Relaxed structures: Fe6Co5Ni

Biaxial strain was applied to Fe6Co5Ni in the (100) plane. Positive strain is tensile. The atoms and the rest of the lattice relaxed, so that the only stress is the imposed one.

Fe6Co5Ni (Cmmm), -1% biaxial strain in the (100) plane, spin-polarized, relaxed in PBE (VASP):
{"group": "Cmmm", "cell": {"a": 5.756, "b": 16.793, "c": 2.835}, "sites": [["Co", "2c", 0, 0.5, 0.5], ["Co", "4j", 0, 0.1655, 0.5], ["Co", "4j", 0, 0.333, 0.5], ["Fe", "4e", 0.25, 0.25, 0], ["Fe", "8p", 0.2473, 0.4163, 0], ["Ni", "2d", 0, 0, 0.5]]}

Fe6Co5Ni (Cmmm), +1% biaxial strain in the (100) plane, spin-polarized, relaxed in PBE (VASP):
{"group": "Cmmm", "cell": {"a": 5.606, "b": 17.132, "c": 2.892}, "sites": [["Co", "2c", 0, 0.5, 0.5], ["Co", "4j", 0, 0.1661, 0.5], ["Co", "4j", 0, 0.3332, 0.5], ["Fe", "4e", 0.25, 0.25, 0], ["Fe", "8p", 0.2485, 0.416, 0], ["Ni", "2d", 0, 0, 0.5]]}

Fe6Co5Ni (Cmmm), +2% biaxial strain in the (100) plane, spin-polarized, relaxed in PBE (VASP):
{"group": "Cmmm", "cell": {"a": 5.537, "b": 17.302, "c": 2.921}, "sites": [["Co", "2c", 0, 0.5, 0.5], ["Co", "4j", 0, 0.1664, 0.5], ["Co", "4j", 0, 0.3332, 0.5], ["Fe", "4e", 0.25, 0.25, 0], ["Fe", "8p", 0.249, 0.416, 0], ["Ni", "2d", 0, 0, 0.5]]}

Fe6Co5Ni (Cmmm), +2% biaxial strain in the (100) plane, other dimensions held, spin-polarized, relaxed in PBE (VASP):
{"group": "Cmmm", "cell": {"a": 5.677, "b": 17.302, "c": 2.921}, "sites": [["Co", "2c", 0, 0.5, 0.5], ["Co", "4j", 0, 0.1661, 0.5], ["Co", "4j", 0, 0.3332, 0.5], ["Fe", "4e", 0.25, 0.25, 0], ["Fe", "8p", 0.2484, 0.416, 0], ["Ni", "2d", 0, 0, 0.5]]}
